Computed properties of CdSrCrSnO6 (F-43m)

This crystal was derived from BaSrCrSnO6 (F-43m) by replacing Ba by Cd.

Method
Structure relaxed by r2SCAN in the program VASP. Relaxed separately: PBEsol (VASP) and the machine-learned potential MACE-MPA-0.

Computing times, on virtual CPUs of a shared AMD EPYC server
Method | k-points | One run
r2SCAN (VASP) | 6×6×6 | not given
r2SCAN (GPAW) | 6×6×6 | 3.8 min on 8 CPUs
PBEsol (VASP) | 6×6×6 | not given
r2SCAN+SOC (VASP) | 6×6×6 | not given
MACE-MPA-0 | n/a | under 1 s on 1 CPU
PBEsol+DMFT (w2dynamics) | 12×12×12 | not given
One run is the wall time to compute the 10-atom cell from scratch, at fixed geometry with those k-points, plus any analysis of its bands, orbitals and charges, which differs between methods. DMFT's k-points and times are for primitive cells, which can have fewer atoms, and one run covers its bands and all the iterations of its loop.

A machine-learned potential finds that this structure, once disturbed, distorts and gains at least 101 meV per atom. r2SCAN tends to overstate a metal's moments. r2SCAN often misses the gap of magnetic compounds like this one. The density of states is a broadened average over interpolated bands, and can be 20% or more from the value at the Fermi level itself. Bulk CdSrCrSnO6 was computed with parallel spins. At its relaxed geometry under PBEsol, one antiparallel start ends about 75 meV per magnetic atom higher, and no other order was tried. A review of the runs doubts the density of states, as the average over energy may be far from the value at the Fermi level itself, and can even change the other way.

Structure
data_CdSrCrSnO6
_symmetry_space_group_name_H-M 'F-43m'
_symmetry_Int_Tables_number 216
_cell_length_a 7.835
_cell_length_b 7.835
_cell_length_c 7.835
_cell_angle_alpha 90
_cell_angle_beta 90
_cell_angle_gamma 90
loop_
_atom_site_label
_atom_site_fract_x
_atom_site_fract_y
_atom_site_fract_z
O1 0.0077 0.25 0.25
Cr1 0.25 0.25 0.25
Sr1 0 0 0.5
Sn1 0.25 0.25 0.75
Cd1 0 0 0

Properties
Method | Formation energy (eV/atom) | Spin moment per atom (μB) | Volume per atom (Å³) | Density of states at E_F (states/eV per atom)
r2SCAN | −1.992 | 0.20 | 12.02 | 0.36
PBEsol | −1.830 | 0.19 | 11.89 | 0.37
MACE-MPA-0 | n/a | n/a | 12.53 | n/a

It has no band gap in r2SCAN, and the states at the Fermi level are mainly Cr d and O p. The hybrid HSE06 in the program VASP has no result, as it failed a test of convergence. Dynamical mean-field theory (PBEsol+DMFT in w2dynamics; U = 5.7 eV and J = 0.7 eV on Cr d; a static U of 8 eV on O p) describes the paramagnet at 600 K. Such results depend on U and J, and a gap is typically 0.6 eV off. The paramagnet is an insulator, whose states are 71% Cr d just below the gap and 76% just above. It has a gap of about 0.3 eV and unscreened d moments of up to 1.9 μB.

Stability
At 0 K, MACE-MPA-0 finds it unstable, with imaginary vibration at the zone centre (down to 239i cm⁻¹).